Relaxed structures: FeIr3

In FeIr3, one Ir atom in 24 was replaced by Rh, In or Sn. All runs used one cell of 32 atoms, in which the atoms and the lattice relaxed.

Rh substituting for Ir in FeIr3 (Pm-3m), 1 in 24, spin-polarized, relaxed in r2SCAN:
{"group": "P4/mmm", "cell": {"a": 7.616, "c": 7.624}, "sites": [["Fe", "4j", 0.2496, 0.2496, 0], ["Fe", "4k", 0.2499, 0.2499, 0.5], ["Ir", "1b", 0, 0, 0.5], ["Ir", "1c", 0.5, 0.5, 0], ["Ir", "1d", 0.5, 0.5, 0.5], ["Ir", "2e", 0, 0.5, 0.5], ["Ir", "2f", 0, 0.5, 0], ["Ir", "8s", 0, 0.2499, 0.2504], ["Ir", "8t", 0.2501, 0.5, 0.2497], ["Rh", "1a", 0, 0, 0]]}

Rh substituting for Ir in FeIr3 (Pm-3m), 1 in 24, spin-polarized, relaxed in PBEsol (doubtful):
{"group": "P4/mmm", "cell": {"a": 7.535, "c": 7.524}, "sites": [["Fe", "4j", 0.2504, 0.2504, 0], ["Fe", "4k", 0.25, 0.25, 0.5], ["Ir", "1b", 0, 0, 0.5], ["Ir", "1c", 0.5, 0.5, 0], ["Ir", "1d", 0.5, 0.5, 0.5], ["Ir", "2e", 0, 0.5, 0.5], ["Ir", "2f", 0, 0.5, 0], ["Ir", "8s", 0, 0.2498, 0.2502], ["Ir", "8t", 0.25, 0.5, 0.2498], ["Rh", "1a", 0, 0, 0]]}

In substituting for Ir in FeIr3 (Pm-3m), 1 in 24, spin-polarized, relaxed in r2SCAN:
{"group": "P4/mmm", "cell": {"a": 7.673, "c": 7.612}, "sites": [["Fe", "4j", 0.257, 0.257, 0], ["Fe", "4k", 0.25, 0.25, 0.5], ["In", "1a", 0, 0, 0], ["Ir", "1b", 0, 0, 0.5], ["Ir", "1c", 0.5, 0.5, 0], ["Ir", "1d", 0.5, 0.5, 0.5], ["Ir", "2e", 0, 0.5, 0.5], ["Ir", "2f", 0, 0.5, 0], ["Ir", "8s", 0, 0.2539, 0.2557], ["Ir", "8t", 0.2508, 0.5, 0.2498]]}

In substituting for Ir in FeIr3 (Pm-3m), 1 in 24, spin-polarized, relaxed in PBEsol (doubtful):
{"group": "P4/mmm", "cell": {"a": 7.578, "c": 7.542}, "sites": [["Fe", "4j", 0.2571, 0.2571, 0], ["Fe", "4k", 0.2505, 0.2505, 0.5], ["In", "1a", 0, 0, 0], ["Ir", "1b", 0, 0, 0.5], ["Ir", "1c", 0.5, 0.5, 0], ["Ir", "1d", 0.5, 0.5, 0.5], ["Ir", "2e", 0, 0.5, 0.5], ["Ir", "2f", 0, 0.5, 0], ["Ir", "8s", 0, 0.2537, 0.2562], ["Ir", "8t", 0.2508, 0.5, 0.2494]]}

Sn substituting for Ir in FeIr3 (Pm-3m), 1 in 24, spin-polarized, relaxed in r2SCAN:
{"group": "P4/mmm", "cell": {"a": 7.686, "c": 7.594}, "sites": [["Fe", "4j", 0.2582, 0.2582, 0], ["Fe", "4k", 0.2499, 0.2499, 0.5], ["Ir", "1b", 0, 0, 0.5], ["Ir", "1c", 0.5, 0.5, 0], ["Ir", "1d", 0.5, 0.5, 0.5], ["Ir", "2e", 0, 0.5, 0.5], ["Ir", "2f", 0, 0.5, 0], ["Ir", "8s", 0, 0.2537, 0.2548], ["Ir", "8t", 0.2509, 0.5, 0.2501], ["Sn", "1a", 0, 0, 0]]}

Sn substituting for Ir in FeIr3 (Pm-3m), 1 in 24, spin-polarized, relaxed in PBEsol (doubtful):
{"group": "P4/mmm", "cell": {"a": 7.583, "c": 7.538}, "sites": [["Fe", "4j", 0.2576, 0.2576, 0], ["Fe", "4k", 0.2506, 0.2506, 0.5], ["Ir", "1b", 0, 0, 0.5], ["Ir", "1c", 0.5, 0.5, 0], ["Ir", "1d", 0.5, 0.5, 0.5], ["Ir", "2e", 0, 0.5, 0.5], ["Ir", "2f", 0, 0.5, 0], ["Ir", "8s", 0, 0.2537, 0.2555], ["Ir", "8t", 0.2508, 0.5, 0.2496], ["Sn", "1a", 0, 0, 0]]}
